Relaxed structures: TiGeSi

A uniaxial stress strained TiGeSi along [001]. Positive strain is tensile. Indices refer to the conventional cell of the ordered crystal (F222). The atoms and the rest of the lattice relaxed, so that the only stress is the imposed one.

TiGeSi (F222), -1% uniaxial strain along [001], relaxed in PBE (VASP):
{"group": "F222", "cell": {"a": 4.949, "b": 8.477, "c": 8.613}, "sites": [["Ge", "8i", 0.25, 0.0844, 0.25], ["Si", "8f", 0, 0.1669, 0], ["Ti", "4b", 0, 0, 0.5], ["Ti", "4d", 0.25, 0.25, 0.75]]}

TiGeSi (F222), -2% uniaxial strain along [001], relaxed in PBE (VASP):
{"group": "F222", "cell": {"a": 4.966, "b": 8.485, "c": 8.526}, "sites": [["Ge", "8i", 0.25, 0.084, 0.25], ["Si", "8f", 0, 0.1677, 0], ["Ti", "4b", 0, 0, 0.5], ["Ti", "4d", 0.25, 0.25, 0.75]]}

TiGeSi (F222), -3% uniaxial strain along [001], relaxed in PBE (VASP):
{"group": "F222", "cell": {"a": 4.984, "b": 8.439, "c": 8.496}, "sites": [["Ge", "8h", 0.25, 0.25, 0.5836], ["Si", "8g", 0, 0, 0.1684], ["Ti", "4b", 0, 0, 0.5], ["Ti", "4c", 0.25, 0.25, 0.25]]}

TiGeSi (F222), -3% uniaxial strain along [001], other dimensions held, relaxed in PBE (VASP):
{"group": "F222", "cell": {"a": 4.935, "b": 8.439, "c": 8.47}, "sites": [["Ge", "8h", 0.25, 0.25, 0.584], ["Si", "8g", 0, 0, 0.1679], ["Ti", "4b", 0, 0, 0.5], ["Ti", "4c", 0.25, 0.25, 0.25]]}
